Cd2MnS3 (Imm2)

The starting structure is that of CdS (F-43m), with 1/3 of the Cd replaced by Mn in one ordered arrangement.

GPAW relaxed the cell in PBEsol, with GPAW's PBE PAW data sets, plane waves to 550 eV, Gaussian smearing of 0.02 eV. That geometry also served for PBE+U (Quantum ESPRESSO; U = 4 eV on Mn 3d with atomic projectors). A copy was also relaxed with the machine-learned potential MACE-MPA-0.

Computing times, on virtual CPUs of a shared server
Method | k-points | One run
PBEsol (GPAW) | 7×7×7 | 5.7 min on 6 CPUs
PBE+U (Quantum ESPRESSO) | 7×7×7 | not given
MACE-MPA-0 | n/a | under 1 s on 1 CPU
One run is the wall time to compute the 6-atom cell from scratch, at fixed geometry with those k-points, plus any analysis of its bands, orbitals and charges, which differs between methods.

The formation energy's elemental references include antiferromagnetic fcc Mn and the S8 molecule. The spins were started parallel, and another order may lie lower.

Orthorhombic, Imm2 (No. 44), with a = 4.052 Å, b = 12.095 Å, c = 5.696 Å
S 4d (0, 0.1599, 0.239), 2b (0, 1/2, 0.273)
Mn 2a (0, 0, 0.998)
Cd 4d (0, 0.3356, 0.001)

Mn has 4 S at 2.37 to 2.40 Å; Cd has 4 S at 2.52 Å.

Band gap (eV): PBEsol gives 0.37, PBE+U gives 0.97
Formation energy (eV/atom): PBEsol gives −0.560, MACE-MPA-0 gives −0.629
Spin moment per atom (μB): PBEsol gives 0.83, PBE+U gives 0.83
Volume per atom (Å³): PBEsol gives 23.26, MACE-MPA-0 gives 24.83
Bulk modulus (GPa): PBEsol gives 64, MACE-MPA-0 gives 52
Harmonic-mean electron mass (m_e): PBEsol gives 0.074, PBE+U gives 0.125
Harmonic-mean hole mass (m_e): PBEsol gives 0.22, PBE+U gives 0.29
Shear modulus (GPa): PBEsol gives 17, MACE-MPA-0 gives 14
Highest TO phonon at Γ (cm⁻¹): PBEsol gives 307, MACE-MPA-0 gives 289

In PBEsol the valence edge is mainly Mn d and S p; the conduction edge is mainly S s and Cd s.

At 0 K, PBEsol finds no imaginary vibration at the zone centre.